Ta4NbVN6 (P3)

This crystal was built from Ta5VN6 (P-6; itself made from TaN by substitution) by replacing 20% of the Ta by Nb in an ordered pattern.

Method
Structure relaxed by r2SCAN in the program VASP. Relaxed separately: the machine-learned potential MACE-MPA-0 and LDA (VASP).

Computing times, on virtual CPUs of a shared Intel Xeon server
Method | k-points | One run
r2SCAN (VASP) | 8×8×6 | 3.2 min on 4 CPUs
LDA (VASP) | 8×8×6 | 2.9 min on 2 CPUs
SCAN (VASP) | 8×8×6 | 2.7 min on 6 CPUs
MACE-MPA-0 | n/a | under 1 s on 1 CPU
One run is the wall time to compute the 12-atom cell from scratch, at fixed geometry with those k-points, plus any analysis of its bands, orbitals and charges, which differs between methods.

The density of states is a broadened average over interpolated bands, and can be 20% or more from the value at the Fermi level itself.

Structure
data_Ta4NbVN6
_symmetry_space_group_name_H-M 'P3'
_symmetry_Int_Tables_number 143
_cell_length_a 5.174
_cell_length_b 5.174
_cell_length_c 5.737
_cell_angle_alpha 90
_cell_angle_beta 90
_cell_angle_gamma 120
loop_
_atom_site_label
_atom_site_fract_x
_atom_site_fract_y
_atom_site_fract_z
N1 0.0607 0.331 0.7467
N2 0.0581 0.3308 0.2533
V1 0 0 0.5016
Nb1 0.6667 0.3333 0.7513
Ta1 0 0 0.999
Ta2 0.3333 0.6667 0.9993
Ta3 0.6667 0.3333 0.248
Ta4 0.3333 0.6667 0.5008

Properties
Property | r2SCAN | MACE-MPA-0 | LDA
Formation energy (eV/atom) | −1.330 | −0.969 | −1.523
Volume per atom (Å³) | 11.08 | 10.91 | 10.73
Bulk modulus (GPa) | n/a | 243 | n/a
Density of states within 0.4 eV of E_F (states/eV per atom) | 0.17 | n/a | 0.19

It has no band gap in r2SCAN, and the states at the Fermi level are mainly V d and Ta d.

Stability
At 0 K, MACE-MPA-0 finds no imaginary vibration in a supercell of 48 atoms. Its r2SCAN energy of mixing from Ta5VN6 and Nb5VN6 in the P-6 structure is −3 meV/atom.